Relaxed structures: V2Pt3S3Se7

In V2Pt3S3Se7, every Pt atom was replaced by Zr or Sn. Each began in the structure of V2Pt3S3Se7, and the atoms and the lattice relaxed within its symmetry.

V2Pt3S3Se7 (P3m1), spin-polarized, unstable to distortion according to a learned potential, relaxed in r2SCAN+D3(BJ) (VASP):
{"group": "P3m1", "cell": {"a": 3.604, "c": 26.592}, "sites": [["Pt", "1a", 0, 0, 0.1936], ["Pt", "1a", 0, 0, 0.6083], ["Pt", "1a", 0, 0, 0.8015], ["S", "1b", "1/3", "2/3", 0.0447], ["S", "1b", "1/3", "2/3", 0.6539], ["S", "1c", "2/3", "1/3", 0.9493], ["Se", "1b", "1/3", "2/3", 0.2449], ["Se", "1b", "1/3", "2/3", 0.4553], ["Se", "1b", "1/3", "2/3", 0.8528], ["Se", "1c", "2/3", "1/3", 0.1423], ["Se", "1c", "2/3", "1/3", 0.3473], ["Se", "1c", "2/3", "1/3", 0.5575], ["Se", "1c", "2/3", "1/3", 0.7503], ["V", "1a", 0, 0, 0.4013], ["V", "1a", 0, 0, 0.997]]}

V2Zr3S3Se7 (P3m1), spin-polarized, unstable to distortion according to a learned potential, relaxed in r2SCAN+D3(BJ) (VASP):
{"group": "P3m1", "cell": {"a": 3.627, "c": 29.523}, "sites": [["S", "1b", "1/3", "2/3", 0.0432], ["S", "1b", "1/3", "2/3", 0.6512], ["S", "1c", "2/3", "1/3", 0.9583], ["Se", "1b", "1/3", "2/3", 0.25], ["Se", "1b", "1/3", "2/3", 0.4466], ["Se", "1b", "1/3", "2/3", 0.8624], ["Se", "1c", "2/3", "1/3", 0.139], ["Se", "1c", "2/3", "1/3", 0.3491], ["Se", "1c", "2/3", "1/3", 0.5463], ["Se", "1c", "2/3", "1/3", 0.7514], ["V", "1a", 0, 0, 0.0007], ["V", "1a", 0, 0, 0.3979], ["Zr", "1a", 0, 0, 0.1944], ["Zr", "1a", 0, 0, 0.6025], ["Zr", "1a", 0, 0, 0.807]]}

V2Sn3S3Se7 (P3m1), spin-polarized, unstable to distortion according to a learned potential, relaxed in r2SCAN+D3(BJ) (VASP):
{"group": "P3m1", "cell": {"a": 3.665, "c": 29.615}, "sites": [["S", "1b", "1/3", "2/3", 0.043], ["S", "1b", "1/3", "2/3", 0.6502], ["S", "1c", "2/3", "1/3", 0.9602], ["Se", "1b", "1/3", "2/3", 0.249], ["Se", "1b", "1/3", "2/3", 0.4448], ["Se", "1b", "1/3", "2/3", 0.8637], ["Se", "1c", "2/3", "1/3", 0.139], ["Se", "1c", "2/3", "1/3", 0.3488], ["Se", "1c", "2/3", "1/3", 0.5458], ["Se", "1c", "2/3", "1/3", 0.7538], ["Sn", "1a", 0, 0, 0.1939], ["Sn", "1a", 0, 0, 0.6006], ["Sn", "1a", 0, 0, 0.8088], ["V", "1a", 0, 0, 0.0015], ["V", "1a", 0, 0, 0.3969]]}

V2Sn3S3Se7 (P3m1), held on the lattice of V2Pt3S3Se7, spin-polarized, relaxed in rev-vdW-DF2 (VASP):
{"group": "P3m1", "cell": {"a": 3.621, "c": 26.313}, "sites": [["S", "1b", "1/3", "2/3", 0.0467], ["S", "1b", "1/3", "2/3", 0.6577], ["S", "1c", "2/3", "1/3", 0.9546], ["Se", "1b", "1/3", "2/3", 0.2572], ["Se", "1b", "1/3", "2/3", 0.4507], ["Se", "1b", "1/3", "2/3", 0.8689], ["Se", "1c", "2/3", "1/3", 0.1328], ["Se", "1c", "2/3", "1/3", 0.3455], ["Se", "1c", "2/3", "1/3", 0.5394], ["Se", "1c", "2/3", "1/3", 0.7446], ["Sn", "1a", 0, 0, 0.1946], ["Sn", "1a", 0, 0, 0.6015], ["Sn", "1a", 0, 0, 0.807], ["V", "1a", 0, 0, 0.0007], ["V", "1a", 0, 0, 0.3982]]}

V2Sn3S3Se7 (P3m1), held on the lattice of V2Pt3S3Se7, spin-polarized, relaxed in r2SCAN+D3(BJ) (VASP):
{"group": "P3m1", "cell": {"a": 3.604, "c": 26.591}, "sites": [["S", "1b", "1/3", "2/3", 0.0466], ["S", "1b", "1/3", "2/3", 0.6554], ["S", "1c", "2/3", "1/3", 0.9554], ["Se", "1b", "1/3", "2/3", 0.2557], ["Se", "1b", "1/3", "2/3", 0.4498], ["Se", "1b", "1/3", "2/3", 0.8676], ["Se", "1c", "2/3", "1/3", 0.1346], ["Se", "1c", "2/3", "1/3", 0.3459], ["Se", "1c", "2/3", "1/3", 0.5404], ["Se", "1c", "2/3", "1/3", 0.7466], ["Sn", "1a", 0, 0, 0.1948], ["Sn", "1a", 0, 0, 0.6009], ["Sn", "1a", 0, 0, 0.8072], ["V", "1a", 0, 0, 0.0011], ["V", "1a", 0, 0, 0.3979]]}
